Relaxed structures: InPO4

One point defect at a time was put into InPO4: O vacancy; P vacancy; In vacancy. The perfect cell has 36 atoms. Its lattice was held, and the atoms relaxed.

A neutral O vacancy in InPO4 (I41/amd), 36-atom cell, relaxed in r2SCAN:
35
Lattice="-6.69 0 0 0 -6.69 0 3.345 -3.345 8.8535" pbc="T T T"
O -4.528 -6.665 0.465
O -2.162 -6.665 0.465
O -4.536 -3.339 1.013
O -2.154 -3.339 1.013
P -3.345 -6.664 1.468
In 0 -3.318 1.483
O 0 -1.144 1.938
O 0 -5.454 1.997
O -3.345 -5.481 2.448
O -3.345 -1.159 2.448
P 0 -6.661 2.945
In -3.345 -3.313 2.917
O -1.19 -3.236 3.496
O 1.19 -3.236 3.496
O -1.188 -6.69 3.932
O 1.188 -6.69 3.932
In -3.345 -6.699 4.422
P 0 -3.268 4.464
O -3.345 -4.55 4.906
O -3.345 -2.164 4.919
O 0 -4.504 5.391
O 0 -2.125 5.536
In 0 -6.648 5.882
P -3.345 -3.362 5.888
O -2.152 -6.737 6.397
O 2.152 -6.737 6.397
O -2.156 -3.367 6.876
O 2.156 -3.367 6.876
P -3.345 -6.718 7.379
In 0 -3.471 7.39
O 0 -5.629 7.816
O -3.345 -5.515 8.343
O -3.345 -7.902 8.363
P 0 -6.896 8.819
In -3.345 -3.349 8.839

A neutral O vacancy in InPO4 (I41/amd), 36-atom cell, relaxed in PBEsol:
35
Lattice="-6.7136 0 0 0 -6.7136 0 3.3568 -3.3568 8.8443" pbc="T T T"
O -4.543 -6.682 0.454
O -2.171 -6.682 0.454
O -4.55 -3.354 1.022
O -2.164 -3.354 1.022
P -3.357 -6.682 1.466
In 0 -3.327 1.484
O 0 -1.144 1.92
O 0 -5.47 1.987
O -3.357 -5.498 2.458
O -3.357 -1.159 2.454
P 0 -6.683 2.941
In -3.357 -3.321 2.916
O -1.194 -3.236 3.483
O 1.194 -3.236 3.483
O -1.192 -6.717 3.937
O 1.192 -6.717 3.937
In -3.357 -6.722 4.417
P 0 -3.276 4.461
O -3.357 -4.565 4.888
O -3.357 -2.172 4.903
O 0 -4.522 5.388
O 0 -2.135 5.552
In 0 -6.678 5.873
P -3.357 -3.375 5.881
O -2.161 -6.763 6.379
O 2.161 -6.763 6.379
O -2.164 -3.381 6.878
O 2.164 -3.381 6.878
P -3.357 -6.743 7.372
In 0 -3.495 7.381
O 0 -5.657 7.796
O -3.357 -5.536 8.344
O -3.357 -7.93 8.366
P 0 -6.931 8.81
In -3.357 -3.358 8.827

A neutral P vacancy in InPO4 (I41/amd), 36-atom cell, spin-polarized, relaxed in r2SCAN:
35
Lattice="-6.69 0 0 0 -6.69 0 3.345 -3.345 8.8535" pbc="T T T"
In -0.087 -6.609 0.119
P -3.337 -3.324 0.052
O -2.31 -6.68 0.537
O -4.68 -6.732 0.658
O -4.552 -3.307 0.976
O -2.181 -3.321 1.072
In 0.019 -3.294 1.479
P -3.461 -6.691 1.561
O -0.26 -5.305 1.766
O -0.33 -1.189 1.986
O -3.42 -5.511 2.579
O -3.398 -1.167 2.596
In -3.297 -3.33 3.031
O 0.172 -7.204 3.064
O 1.24 -3.329 3.443
O -1.157 -3.288 3.577
O -0.858 -6.872 4.053
In -3.013 -6.663 4.437
P 0.083 -3.364 4.466
O -3.261 -4.483 4.954
O -3.297 -2.103 5.035
O 0.124 -4.591 5.401
O 0.185 -2.203 5.498
In 0.072 -6.718 5.993
P -3.257 -3.32 5.983
O 2.211 -6.569 6.209
O -2.094 -6.557 6.402
O -2.057 -3.346 6.939
O 2.238 -3.388 6.966
P -3.361 -6.62 7.316
In 0.051 -3.359 7.41
O 0.037 -7.867 7.925
O 0.067 -5.493 7.906
O -3.411 -7.872 8.153
O -3.406 -5.478 8.353

A neutral P vacancy in InPO4 (I41/amd), 36-atom cell, spin-polarized, relaxed in PBEsol:
35
Lattice="-6.7136 0 0 0 -6.7136 0 3.3568 -3.3568 8.8443" pbc="T T T"
In -0.032 -6.587 0.1
P -3.371 -3.334 0.058
O -2.25 -6.68 0.541
O -4.615 -6.859 0.603
O -4.587 -3.265 0.989
O -2.211 -3.366 1.085
In -0.024 -3.444 1.434
P -3.422 -6.734 1.55
O 0.05 -5.421 1.774
O -0.419 -1.237 2.064
O -3.433 -5.542 2.573
O -3.352 -1.176 2.611
In -3.337 -3.341 3.023
O 0.111 -7.521 3.18
O -1.167 -3.341 3.532
O 1.24 -3.315 3.457
O -0.813 -6.777 4.003
In -3.039 -6.67 4.432
P 0.062 -3.369 4.459
O -3.271 -4.464 4.927
O -3.294 -2.075 5.029
O 0.093 -4.582 5.429
O 0.108 -2.188 5.496
In 0.059 -6.72 6.006
P -3.283 -3.302 5.975
O 2.204 -6.526 6.156
O -2.114 -6.495 6.38
O 2.221 -3.376 6.945
O -2.094 -3.345 6.964
P -3.398 -6.579 7.29
In 0.042 -3.369 7.416
O -0.018 -7.895 7.914
O 0.099 -5.517 7.891
O -3.467 -7.859 8.088
O -3.452 -5.464 8.369

A neutral In vacancy in InPO4 (I41/amd), 36-atom cell, spin-polarized, relaxed in r2SCAN:
{"group": "I-4m2", "cell": {"a": 6.69, "c": 17.707}, "sites": [["In", "2d", 0, 0.5, 0.75], ["In", "4e", 0, 0, 0.3322], ["In", "4f", 0, 0.5, 0.083], ["O", "8i", 0, 0.1773, 0.4441], ["O", "8i", 0, 0.1779, 0.7782], ["O", "8i", 0, 0.1835, 0.1148], ["O", "8i", 0, 0.3213, 0.6421], ["O", "8i", 0, 0.3219, 0.3052], ["O", "8i", 0, 0.3316, 0.9707], ["P", "2b", 0, 0, 0.5], ["P", "2c", 0, 0.5, 0.25], ["P", "4e", 0, 0, 0.1653], ["P", "4f", 0, 0.5, 0.5883]]}

A neutral In vacancy in InPO4 (I41/amd), 36-atom cell, spin-polarized, relaxed in PBEsol:
{"group": "I-4m2", "cell": {"a": 6.714, "c": 17.689}, "sites": [["In", "2a", 0, 0, 0], ["In", "4e", 0, 0, 0.3313], ["In", "4f", 0, 0.5, 0.5824], ["O", "8i", 0, 0.1717, 0.2203], ["O", "8i", 0, 0.1779, 0.5559], ["O", "8i", 0, 0.1785, 0.8928], ["O", "8i", 0, 0.3159, 0.3642], ["O", "8i", 0, 0.3224, 0.028], ["O", "8i", 0, 0.3227, 0.6936], ["P", "2b", 0, 0, 0.5], ["P", "2d", 0, 0.5, 0.75], ["P", "4e", 0, 0, 0.1625], ["P", "4f", 0, 0.5, 0.0852]]}
